Relaxed structures: ScGaAlN3

In ScGaAlN3, every Sc atom was replaced by Y or In. Each began in the structure of ScGaAlN3, and the atoms and the lattice relaxed within its symmetry.

ScGaAlN3 (Imm2), relaxed in RPBE (SIESTA):
{"group": "Imm2", "cell": {"a": 3.052, "b": 4.412, "c": 9.115}, "sites": [["Al", "2a", 0, 0, 0.3328], ["Ga", "2a", 0, 0, 0.6694], ["N", "2b", 0, 0.5, 0.3265], ["N", "2b", 0, 0.5, 0.6796], ["N", "2b", 0, 0.5, 0.99], ["Sc", "2a", 0, 0, 0.0017]]}

YGaAlN3 (Imm2), unstable to distortion according to a learned potential, relaxed in RPBE (SIESTA):
{"group": "Imm2", "cell": {"a": 3.133, "b": 4.656, "c": 9.424}, "sites": [["Al", "2a", 0, 0, 0.3324], ["Ga", "2a", 0, 0, 0.6739], ["N", "2b", 0, 0.5, 0.3155], ["N", "2b", 0, 0.5, 0.6887], ["N", "2b", 0, 0.5, 0.9852], ["Y", "2a", 0, 0, 0.0043]]}

InGaAlN3 (Imm2), unstable to distortion according to a learned potential, relaxed in LDA (Quantum ESPRESSO):
{"group": "Imm2", "cell": {"a": 3.011, "b": 4.322, "c": 9.133}, "sites": [["Al", "2a", 0, 0, 0.3309], ["Ga", "2a", 0, 0, 0.6713], ["In", "2a", 0, 0, 0.0023], ["N", "2b", 0, 0.5, 0.3189], ["N", "2b", 0, 0.5, 0.6848], ["N", "2b", 0, 0.5, 0.9918]]}

InGaAlN3 (Imm2), unstable to distortion according to a learned potential, relaxed in RPBE (SIESTA):
{"group": "Imm2", "cell": {"a": 3.099, "b": 4.446, "c": 9.417}, "sites": [["Al", "2a", 0, 0, 0.3312], ["Ga", "2a", 0, 0, 0.6729], ["In", "2a", 0, 0, 0.0031], ["N", "2b", 0, 0.5, 0.3186], ["N", "2b", 0, 0.5, 0.686], ["N", "2b", 0, 0.5, 0.9882]]}

YGaAlN3 (Imm2), held on the lattice of ScGaAlN3, relaxed in PBE (VASP):
{"group": "Imm2", "cell": {"a": 3.027, "b": 4.387, "c": 9.039}, "sites": [["Al", "2a", 0, 0, 0.3333], ["Ga", "2a", 0, 0, 0.671], ["N", "2b", 0, 0.5, 0.3147], ["N", "2b", 0, 0.5, 0.6899], ["N", "2b", 0, 0.5, 0.9861], ["Y", "2a", 0, 0, 0.0049]]}

YGaAlN3 (Imm2), held on the lattice of ScGaAlN3, relaxed in RPBE (SIESTA):
{"group": "Imm2", "cell": {"a": 3.052, "b": 4.412, "c": 9.115}, "sites": [["Al", "2a", 0, 0, 0.3332], ["Ga", "2a", 0, 0, 0.6714], ["N", "2b", 0, 0.5, 0.3156], ["N", "2b", 0, 0.5, 0.6895], ["N", "2b", 0, 0.5, 0.9854], ["Y", "2a", 0, 0, 0.005]]}
